Relaxed structures: Mn2CoIn

Biaxial strain was applied to Mn2CoIn in the (111) plane. Positive strain is tensile. The atoms and the rest of the lattice relaxed, so that the only stress is the imposed one.

Mn2CoIn (F-43m), spin-polarized, not the ground state, relaxed in optPBE-vdW (VASP):
{"group": "F-43m", "cell": {"a": 6.175}, "sites": [["Co", "4b", 0, 0, 0.5], ["In", "4c", 0.25, 0.25, 0.25], ["Mn", "4a", 0, 0, 0], ["Mn", "4d", 0.25, 0.25, 0.75]]}

Mn2CoIn (F-43m), spin-polarized, not the ground state, relaxed in r2SCAN+rVV10 (our DFT code):
{"group": "F-43m", "cell": {"a": 6.137}, "sites": [["Co", "4b", 0, 0, 0.5], ["In", "4d", 0.25, 0.25, 0.75], ["Mn", "4a", 0, 0, 0], ["Mn", "4c", 0.25, 0.25, 0.25]]}

Mn2CoIn (F-43m), spin-polarized, not the ground state, relaxed in HISS (our DFT code) (doubtful):
{"group": "F-43m", "cell": {"a": 6.56}, "sites": [["Co", "4b", 0, 0, 0.5], ["In", "4d", 0.25, 0.25, 0.75], ["Mn", "4a", 0, 0, 0], ["Mn", "4c", 0.25, 0.25, 0.25]]}

Mn2CoIn (F-43m), spin-polarized, not the ground state, relaxed in HSE06 (our DFT code):
{"group": "F-43m", "cell": {"a": 6.477}, "sites": [["Co", "4b", 0, 0, 0.5], ["In", "4c", 0.25, 0.25, 0.25], ["Mn", "4a", 0, 0, 0], ["Mn", "4d", 0.25, 0.25, 0.75]]}

Mn2CoIn (F-43m), -0.5% biaxial strain in the (111) plane, spin-polarized, not the ground state, relaxed in r2SCAN (our DFT code):
{"group": "R3m", "cell": {"a": 4.341, "c": 10.721}, "sites": [["Co", "3a", 0, 0, 0.4988], ["In", "3a", 0, 0, 0.2496], ["Mn", "3a", 0, 0, 0.0007], ["Mn", "3a", 0, 0, 0.7509]]}

Mn2CoIn (F-43m), -0.5% biaxial strain in the (111) plane, spin-polarized, not the ground state, relaxed in PBEsol (our DFT code):
{"group": "R3m", "cell": {"a": 4.259, "c": 10.521}, "sites": [["Co", "3a", 0, 0, 0.5012], ["In", "3a", 0, 0, 0.7503], ["Mn", "3a", 0, 0, 0.2493], ["Mn", "3a", 0, 0, 0.9993]]}

Mn2CoIn (F-43m), -0.5% biaxial strain in the (111) plane, spin-polarized, not the ground state, relaxed in optPBE-vdW (VASP):
{"group": "R3m", "cell": {"a": 4.345, "c": 10.742}, "sites": [["Co", "3a", 0, 0, 0.4986], ["In", "3a", 0, 0, 0.2497], ["Mn", "3a", 0, 0, 0.0008], ["Mn", "3a", 0, 0, 0.7509]]}

Mn2CoIn (F-43m), -0.5% biaxial strain in the (111) plane, spin-polarized, not the ground state, relaxed in r2SCAN+rVV10 (our DFT code):
{"group": "R3m", "cell": {"a": 4.317, "c": 10.661}, "sites": [["Co", "3a", 0, 0, 0.4989], ["In", "3a", 0, 0, 0.2497], ["Mn", "3a", 0, 0, 0.0006], ["Mn", "3a", 0, 0, 0.7508]]}

Mn2CoIn (F-43m), -1% biaxial strain in the (111) plane, spin-polarized, not the ground state, relaxed in r2SCAN (our DFT code):
{"group": "R3m", "cell": {"a": 4.319, "c": 10.76}, "sites": [["Co", "3a", 0, 0, 0.5025], ["In", "3a", 0, 0, 0.7508], ["Mn", "3a", 0, 0, 0.2482], ["Mn", "3a", 0, 0, 0.9986]]}

Mn2CoIn (F-43m), -1% biaxial strain in the (111) plane, spin-polarized, not the ground state, relaxed in PBEsol (our DFT code):
{"group": "R3m", "cell": {"a": 4.238, "c": 10.562}, "sites": [["Co", "3a", 0, 0, 0.4975], ["In", "3a", 0, 0, 0.2495], ["Mn", "3a", 0, 0, 0.0015], ["Mn", "3a", 0, 0, 0.7515]]}

Mn2CoIn (F-43m), -1% biaxial strain in the (111) plane, spin-polarized, not the ground state, relaxed in optPBE-vdW (VASP):
{"group": "R3m", "cell": {"a": 4.323, "c": 10.795}, "sites": [["Co", "3a", 0, 0, 0.503], ["In", "3a", 0, 0, 0.7507], ["Mn", "3a", 0, 0, 0.2481], ["Mn", "3a", 0, 0, 0.9983]]}

Mn2CoIn (F-43m), -1% biaxial strain in the (111) plane, spin-polarized, not the ground state, relaxed in r2SCAN+rVV10 (our DFT code):
{"group": "R3m", "cell": {"a": 4.296, "c": 10.7}, "sites": [["Co", "3a", 0, 0, 0.5023], ["In", "3a", 0, 0, 0.7507], ["Mn", "3a", 0, 0, 0.2483], ["Mn", "3a", 0, 0, 0.9987]]}

Mn2CoIn (F-43m), -1.5% biaxial strain in the (111) plane, spin-polarized, not the ground state, relaxed in r2SCAN (our DFT code):
{"group": "R3m", "cell": {"a": 4.297, "c": 10.805}, "sites": [["Co", "3a", 0, 0, 0.5039], ["In", "3a", 0, 0, 0.7511], ["Mn", "3a", 0, 0, 0.2471], ["Mn", "3a", 0, 0, 0.9978]]}

Mn2CoIn (F-43m), -1.5% biaxial strain in the (111) plane, spin-polarized, not the ground state, relaxed in PBEsol (our DFT code):
{"group": "R3m", "cell": {"a": 4.216, "c": 10.608}, "sites": [["Co", "3a", 0, 0, 0.5039], ["In", "3a", 0, 0, 0.7508], ["Mn", "3a", 0, 0, 0.2477], ["Mn", "3a", 0, 0, 0.9977]]}

Mn2CoIn (F-43m), -1.5% biaxial strain in the (111) plane, spin-polarized, not the ground state, relaxed in optPBE-vdW (VASP):
{"group": "R3m", "cell": {"a": 4.301, "c": 10.853}, "sites": [["Co", "3a", 0, 0, 0.4954], ["In", "3a", 0, 0, 0.249], ["Mn", "3a", 0, 0, 0.0026], ["Mn", "3a", 0, 0, 0.753]]}

Mn2CoIn (F-43m), -1.5% biaxial strain in the (111) plane, spin-polarized, not the ground state, relaxed in r2SCAN+rVV10 (our DFT code):
{"group": "R3m", "cell": {"a": 4.274, "c": 10.746}, "sites": [["Co", "3a", 0, 0, 0.4965], ["In", "3a", 0, 0, 0.2489], ["Mn", "3a", 0, 0, 0.002], ["Mn", "3a", 0, 0, 0.7526]]}

Mn2CoIn (F-43m), -1.5% biaxial strain in the (111) plane, spin-polarized, not the ground state, relaxed in HISS (our DFT code) (doubtful):
{"group": "R3m", "cell": {"a": 4.569, "c": 11.406}, "sites": [["Co", "3a", 0, 0, 0.4992], ["In", "3a", 0, 0, 0.2492], ["Mn", "3a", 0, 0, 0.0004], ["Mn", "3a", 0, 0, 0.7512]]}

Mn2CoIn (F-43m), -1.5% biaxial strain in the (111) plane, spin-polarized, not the ground state, relaxed in HSE06 (our DFT code) (doubtful):
{"group": "R3m", "cell": {"a": 4.511, "c": 11.28}, "sites": [["Co", "3a", 0, 0, 0.4989], ["In", "3a", 0, 0, 0.2492], ["Mn", "3a", 0, 0, 0.0006], ["Mn", "3a", 0, 0, 0.7512]]}

Mn2CoIn (F-43m), -1.5% biaxial strain in the (111) plane, other dimensions held, spin-polarized, not the ground state, relaxed in r2SCAN (our DFT code):
{"group": "R3m", "cell": {"a": 4.297, "c": 10.686}, "sites": [["Co", "3a", 0, 0, 0.502], ["In", "3a", 0, 0, 0.7506], ["Mn", "3a", 0, 0, 0.2485], ["Mn", "3a", 0, 0, 0.9989]]}

Mn2CoIn (F-43m), -1.5% biaxial strain in the (111) plane, other dimensions held, spin-polarized, not the ground state, relaxed in PBEsol (our DFT code):
{"group": "R3m", "cell": {"a": 4.216, "c": 10.485}, "sites": [["Co", "3a", 0, 0, 0.5021], ["In", "3a", 0, 0, 0.7504], ["Mn", "3a", 0, 0, 0.2488], ["Mn", "3a", 0, 0, 0.9987]]}

Mn2CoIn (F-43m), -1.5% biaxial strain in the (111) plane, other dimensions held, spin-polarized, not the ground state, relaxed in optPBE-vdW (VASP):
{"group": "R3m", "cell": {"a": 4.301, "c": 10.696}, "sites": [["Co", "3a", 0, 0, 0.4979], ["In", "3a", 0, 0, 0.2495], ["Mn", "3a", 0, 0, 0.0012], ["Mn", "3a", 0, 0, 0.7514]]}

Mn2CoIn (F-43m), -1.5% biaxial strain in the (111) plane, other dimensions held, spin-polarized, not the ground state, relaxed in r2SCAN+rVV10 (our DFT code):
{"group": "R3m", "cell": {"a": 4.274, "c": 10.629}, "sites": [["Co", "3a", 0, 0, 0.4981], ["In", "3a", 0, 0, 0.2494], ["Mn", "3a", 0, 0, 0.0011], ["Mn", "3a", 0, 0, 0.7514]]}
